Relaxed structures: In3GaAs4

In In3GaAs4, one Ga atom in 4 was replaced by Fe, Hg or Pb. All runs used one cell of 32 atoms, in which the atoms and the lattice relaxed.

In3GaAs4 (R3m), relaxed in PBE (VASP):
{"group": "R3m", "cell": {"a": 4.304, "c": 42.18}, "sites": [["As", "3a", 0, 0, 0.0033], ["As", "3a", 0, 0, 0.2512], ["As", "3a", 0, 0, 0.4991], ["As", "3a", 0, 0, 0.7467], ["Ga", "3a", 0, 0, 0.0624], ["In", "3a", 0, 0, 0.3146], ["In", "3a", 0, 0, 0.5624], ["In", "3a", 0, 0, 0.8103]]}

In3GaAs4 (R3m), relaxed in LAK (VASP):
{"group": "R3m", "cell": {"a": 4.314, "c": 42.379}, "sites": [["As", "3a", 0, 0, 0.2532], ["As", "3a", 0, 0, 0.5008], ["As", "3a", 0, 0, 0.7487], ["As", "3a", 0, 0, 0.9967], ["Ga", "3a", 0, 0, 0.9379], ["In", "3a", 0, 0, 0.1897], ["In", "3a", 0, 0, 0.4375], ["In", "3a", 0, 0, 0.6855]]}

Fe substituting for Ga in In3GaAs4 (R3m), 1 in 4, spin-polarized, relaxed in PBE (VASP):
{"group": "R3m", "cell": {"a": 8.598, "c": 42.041}, "sites": [["As", "3a", 0, 0, 0.2536], ["As", "3a", 0, 0, 0.5011], ["As", "3a", 0, 0, 0.7489], ["As", "3a", 0, 0, 0.9935], ["As", "9b", 0.0002, 0.5001, 0.5012], ["As", "9b", 0.0011, 0.5006, 0.7487], ["As", "9b", 0.1668, 0.3336, 0.33], ["As", "9b", 0.1701, 0.3402, 0.5876], ["Fe", "3a", 0, 0, 0.936], ["Ga", "9b", 0.1678, 0.3355, 0.2706], ["In", "3a", 0, 0, 0.19], ["In", "3a", 0, 0, 0.4373], ["In", "3a", 0, 0, 0.6854], ["In", "9b", 0.0005, 0.5003, 0.4378], ["In", "9b", 0.0025, 0.5013, 0.6851], ["In", "9b", 0.1668, 0.3335, 0.5237]]}

Hg substituting for Ga in In3GaAs4 (R3m), 1 in 4, relaxed in PBE (VASP):
{"group": "R3m", "cell": {"a": 8.638, "c": 42.352}, "sites": [["As", "3a", 0, 0, 0.2535], ["As", "3a", 0, 0, 0.4998], ["As", "3a", 0, 0, 0.7486], ["As", "3a", 0, 0, 0.999], ["As", "9b", 0.0004, 0.5002, 0.5011], ["As", "9b", 0.0009, 0.5004, 0.9965], ["As", "9b", 0.0123, 0.5062, 0.2525], ["As", "9b", 0.1669, 0.3338, 0.0826], ["Ga", "9b", 0.1684, 0.3368, 0.2705], ["Hg", "3a", 0, 0, 0.9362], ["In", "3a", 0, 0, 0.1901], ["In", "3a", 0, 0, 0.4373], ["In", "3a", 0, 0, 0.6852], ["In", "9b", 0.0004, 0.5002, 0.686], ["In", "9b", 0.0006, 0.5003, 0.4379], ["In", "9b", 0.0032, 0.5016, 0.1897]]}

Pb substituting for Ga in In3GaAs4 (R3m), 1 in 4, relaxed in PBE (VASP):
{"group": "R3m", "cell": {"a": 8.696, "c": 42.395}, "sites": [["As", "3a", 0, 0, 0.2509], ["As", "3a", 0, 0, 0.5006], ["As", "3a", 0, 0, 0.7463], ["As", "3a", 0, 0, 0.9987], ["As", "9b", 0.0001, 0.5, 0.2506], ["As", "9b", 0.0008, 0.5004, 0.0029], ["As", "9b", 0.0008, 0.5004, 0.499], ["As", "9b", 0.181, 0.362, 0.0817], ["Ga", "9b", 0.1674, 0.3348, 0.3953], ["In", "3a", 0, 0, 0.3142], ["In", "3a", 0, 0, 0.5631], ["In", "3a", 0, 0, 0.81], ["In", "9b", 0.0044, 0.5022, 0.3137], ["In", "9b", 0.1668, 0.3336, 0.8957], ["In", "9b", 0.1682, 0.3364, 0.1451], ["Pb", "3a", 0, 0, 0.0639]]}

Pb substituting for Ga in In3GaAs4 (R3m), 1 in 4, relaxed in LAK (VASP):
{"group": "R3m", "cell": {"a": 8.729, "c": 42.542}, "sites": [["As", "3a", 0, 0, 0.2506], ["As", "3a", 0, 0, 0.5011], ["As", "3a", 0, 0, 0.7463], ["As", "3a", 0, 0, 0.9986], ["As", "9b", 0.0005, 0.5003, 0.4986], ["As", "9b", 0.0007, 0.5004, 0.003], ["As", "9b", 0.1668, 0.3336, 0.5839], ["As", "9b", 0.1814, 0.3628, 0.0819], ["Ga", "9b", 0.0008, 0.5004, 0.0622], ["In", "3a", 0, 0, 0.3142], ["In", "3a", 0, 0, 0.5636], ["In", "3a", 0, 0, 0.8099], ["In", "9b", 0.0035, 0.5018, 0.3138], ["In", "9b", 0.1668, 0.3335, 0.8954], ["In", "9b", 0.1693, 0.3387, 0.1451], ["Pb", "3a", 0, 0, 0.064]]}
